Pb2HgSeTe2 (I4/mmm)

This crystal was built from Pb2CdSeTe2 (I4/mmm; itself made from PbTe by substitution) by replacing Cd by Hg.

Structure relaxed by r2SCAN in our DFT code. Also run on that structure: the hybrid HSE06 (our DFT code). Relaxed separately: PBEsol (our DFT code) and the machine-learned potential PET-OMat-S.

Computing times, on virtual CPUs of a shared AMD EPYC server
Method | k-points | One run
r2SCAN (our DFT code) | 8×8×8 | 67 s on 1 CPU
r2SCAN (VASP) | 8×8×8 | not given
PBEsol (our DFT code) | 8×8×8 | 44 s on 1 CPU
LAK (VASP) | 8×8×8 | not given
OFR2 (VASP) | 8×8×8 | not given
HSE06 (our DFT code) | 8×8×8 | 49 s on 12 CPUs
PET-OMat-S | n/a | under 1 s on 1 CPU
One run is the wall time to compute the 6-atom cell from scratch, at fixed geometry with those k-points, plus any analysis of its bands, orbitals and charges, which differs between methods.

A machine-learned potential finds that this structure, once disturbed, distorts and gains at least 30 meV per atom. HSE06 tends to make a metal's bands too wide and its moments too large, so a GGA is often nearer to measurement. The density of states is a broadened average over interpolated bands, and can be 20% or more from the value at the Fermi level itself.

data_Pb2HgSeTe2
_symmetry_space_group_name_H-M 'I4/mmm'
_symmetry_Int_Tables_number 139
_cell_length_a 4.617
_cell_length_b 4.617
_cell_length_c 18.17
_cell_angle_alpha 90
_cell_angle_beta 90
_cell_angle_gamma 90
loop_
_atom_site_label
_atom_site_fract_x
_atom_site_fract_y
_atom_site_fract_z
Se1 0 0 0
Hg1 0 0 0.5
Te1 0 0 0.3455
Pb1 0 0 0.1543

Property | r2SCAN | HSE06 | PBEsol | PET-OMat-S
Formation energy (eV/atom) | −0.351 | n/a | −0.242 | −0.274
Volume per atom (Å³) | 32.27 | n/a | 30.47 | 32.73
Bulk modulus (GPa) | n/a | n/a | n/a | 32
Density of states at E_F (states/eV per atom) | 0.17 | 0.11 | 0.22 | n/a
Highest phonon at Γ (cm⁻¹) | n/a | n/a | 161 | 162

It has no band gap in r2SCAN, and the states at the Fermi level are mainly Te p and Se p. It has none in HSE06 either.

At 0 K, PBEsol finds it unstable, with imaginary vibration at the zone centre (down to 52i cm⁻¹).